Crystal record: NaLa2TaS3O3 (Pc)

This crystal was derived from NaLa2TaO6 (P21/c) by replacing 50% of the O by S in an ordered pattern.

Structure relaxed by r2SCAN in our DFT code. Also run on that structure: the hybrid HSE06 (our DFT code). Relaxed separately: PBEsol (our DFT code).

Computing times, on virtual CPUs of a shared AMD EPYC server
Method | k-points | One run
r2SCAN (our DFT code) | 5×4×3 | 2.2 min on 2 CPUs
PBEsol (our DFT code) | 5×4×3 | 2 min on 1 CPU
r2SCAN+D3(BJ)-ATM (our DFT code) | 5×4×3 | 3.2 min on 1 CPU
M06 (VASP) | 3×2×2 | not given
HSE06 (our DFT code) | 3×2×2 | 2.1 min on 2 CPUs
One run is the wall time to compute the 20-atom cell from scratch, at fixed geometry with those k-points, plus any analysis of its bands, orbitals and charges, which differs between methods.

An atom moved by 1.0 Å as the cell relaxed, so its bonds may not be those that it was built with. The formation energy's elemental references include the S8 molecule.

Property | Method and value
Band gap (eV) | r2SCAN gives 2.50, HSE06 gives 3.21, PBEsol gives 2.10
Formation energy (eV/atom) | r2SCAN gives −2.595, PBEsol gives −2.366
Volume per atom (Å³) | r2SCAN gives 19.61, PBEsol gives 19.05
Mean static permittivity | r2SCAN gives 21.7, PBEsol gives 22.2

In r2SCAN the gap is indirect; the valence edge is mainly S p; the conduction edge is mainly Ta d.

At 0 K, r2SCAN finds no imaginary vibration at the zone centre, though the machine-learned potential MACE-MPA-0+D3(BJ) finds a vibration that is very soft or unstable.

{"space_group": "Pc (No. 7)", "abc_angstrom": [6.149, 7.089, 10.718], "angles": [90, 122.89, 90], "sites": [["O", "2a", 0.2133, 0.1759, 0.0286], ["O", "2a", 0.6564, 0.604, 0.4107], ["S", "2a", 0.3879, 0.5858, 0.0491], ["S", "2a", 0.5729, 0.0384, 0.419], ["S", "2a", 0.839, 0.2175, 0.2384], ["O", "2a", 0.1586, 0.694, 0.277], ["Na", "2a", 0.0951, 0.1371, 0.5641], ["La", "2a", 0.8097, 0.2069, 0.7903], ["La", "2a", 0.2987, 0.3733, 0.2439], ["Ta", "2a", 0.4684, 0.7437, 0.4789]]}